Relaxed structures: Fe7Ni

In Fe7Ni, every Ni atom was replaced by Mn, Co, Pd or Pt. Each began in the structure of Fe7Ni, and the atoms and the lattice relaxed within its symmetry.

Fe7Ni (Im-3m), spin-polarized, relaxed in r2SCAN (our DFT code):
{"group": "Im-3m", "cell": {"a": 5.701}, "sites": [["Fe", "6b", 0, 0, 0.5], ["Fe", "8c", 0.25, 0.25, 0.25], ["Ni", "2a", 0, 0, 0]]}

Fe7Ni (Im-3m), spin-polarized, relaxed in PBEsol (our DFT code):
{"group": "Im-3m", "cell": {"a": 5.596}, "sites": [["Fe", "6b", 0, 0, 0.5], ["Fe", "8c", 0.25, 0.25, 0.25], ["Ni", "2a", 0, 0, 0]]}

Fe7Ni (Im-3m), spin-polarized, relaxed in LDA (VASP):
{"group": "Im-3m", "cell": {"a": 5.513}, "sites": [["Fe", "6b", 0, 0, 0.5], ["Fe", "8c", 0.25, 0.25, 0.25], ["Ni", "2a", 0, 0, 0]]}

Fe7Ni (Im-3m), spin-polarized, relaxed in HSEsol (our DFT code):
{"group": "Im-3m", "cell": {"a": 5.709}, "sites": [["Fe", "6b", 0, 0, 0.5], ["Fe", "8c", 0.25, 0.25, 0.25], ["Ni", "2a", 0, 0, 0]]}

Fe7Ni (Im-3m), spin-polarized, relaxed in HSE06 (our DFT code):
{"group": "Im-3m", "cell": {"a": 5.781}, "sites": [["Fe", "6b", 0, 0, 0.5], ["Fe", "8c", 0.25, 0.25, 0.25], ["Ni", "2a", 0, 0, 0]]}

Fe7Mn (Im-3m), spin-polarized, relaxed in r2SCAN (our DFT code):
{"group": "Im-3m", "cell": {"a": 5.79}, "sites": [["Fe", "6b", 0, 0, 0.5], ["Fe", "8c", 0.25, 0.25, 0.25], ["Mn", "2a", 0, 0, 0]]}

Fe7Mn (Im-3m), spin-polarized, relaxed in LDA (VASP):
{"group": "Im-3m", "cell": {"a": 5.494}, "sites": [["Fe", "6b", 0, 0, 0.5], ["Fe", "8c", 0.25, 0.25, 0.25], ["Mn", "2a", 0, 0, 0]]}

Fe7Mn (Im-3m), spin-polarized, relaxed in HSE06 (our DFT code):
{"group": "Im-3m", "cell": {"a": 5.905}, "sites": [["Fe", "6b", 0, 0, 0.5], ["Fe", "8c", 0.25, 0.25, 0.25], ["Mn", "2a", 0, 0, 0]]}

Fe7Co (Im-3m), spin-polarized, relaxed in HSE06 (our DFT code):
{"group": "Im-3m", "cell": {"a": 5.789}, "sites": [["Co", "2a", 0, 0, 0], ["Fe", "6b", 0, 0, 0.5], ["Fe", "8c", 0.25, 0.25, 0.25]]}

Fe7Pd (Im-3m), spin-polarized, relaxed in r2SCAN (our DFT code):
{"group": "Im-3m", "cell": {"a": 5.814}, "sites": [["Fe", "6b", 0, 0, 0.5], ["Fe", "8c", 0.25, 0.25, 0.25], ["Pd", "2a", 0, 0, 0]]}

Fe7Pd (Im-3m), spin-polarized, relaxed in PBEsol (our DFT code):
{"group": "Im-3m", "cell": {"a": 5.738}, "sites": [["Fe", "6b", 0, 0, 0.5], ["Fe", "8c", 0.25, 0.25, 0.25], ["Pd", "2a", 0, 0, 0]]}

Fe7Pd (Im-3m), spin-polarized, relaxed in HSE06 (our DFT code):
{"group": "Im-3m", "cell": {"a": 5.885}, "sites": [["Fe", "6b", 0, 0, 0.5], ["Fe", "8c", 0.25, 0.25, 0.25], ["Pd", "2a", 0, 0, 0]]}

Fe7Pt (Im-3m), spin-polarized, relaxed in HSEsol (our DFT code):
{"group": "Im-3m", "cell": {"a": 5.822}, "sites": [["Fe", "6b", 0, 0, 0.5], ["Fe", "8c", 0.25, 0.25, 0.25], ["Pt", "2a", 0, 0, 0]]}

Fe7Pt (Im-3m), spin-polarized, relaxed in HSE06 (our DFT code):
{"group": "Im-3m", "cell": {"a": 5.886}, "sites": [["Fe", "6b", 0, 0, 0.5], ["Fe", "8c", 0.25, 0.25, 0.25], ["Pt", "2a", 0, 0, 0]]}

Fe7Pt (Im-3m), held on the lattice of Fe7Ni, spin-polarized, relaxed in r2SCAN (our DFT code):
{"group": "Im-3m", "cell": {"a": 5.702}, "sites": [["Fe", "6b", 0, 0, 0.5], ["Fe", "8c", 0.25, 0.25, 0.25], ["Pt", "2a", 0, 0, 0]]}

Fe7Pt (Im-3m), held on the lattice of Fe7Ni, spin-polarized, relaxed in PBEsol (our DFT code):
{"group": "Im-3m", "cell": {"a": 5.596}, "sites": [["Fe", "6b", 0, 0, 0.5], ["Fe", "8c", 0.25, 0.25, 0.25], ["Pt", "2a", 0, 0, 0]]}

Fe7Pt (Im-3m), held on the lattice of Fe7Ni, spin-polarized, relaxed in LDA (VASP):
{"group": "Im-3m", "cell": {"a": 5.513}, "sites": [["Fe", "6b", 0, 0, 0.5], ["Fe", "8c", 0.25, 0.25, 0.25], ["Pt", "2a", 0, 0, 0]]}

Fe7Pt (Im-3m), held on the lattice of Fe7Ni, spin-polarized, relaxed in HSE06 (our DFT code):
{"group": "Im-3m", "cell": {"a": 5.78}, "sites": [["Fe", "6b", 0, 0, 0.5], ["Fe", "8c", 0.25, 0.25, 0.25], ["Pt", "2a", 0, 0, 0]]}
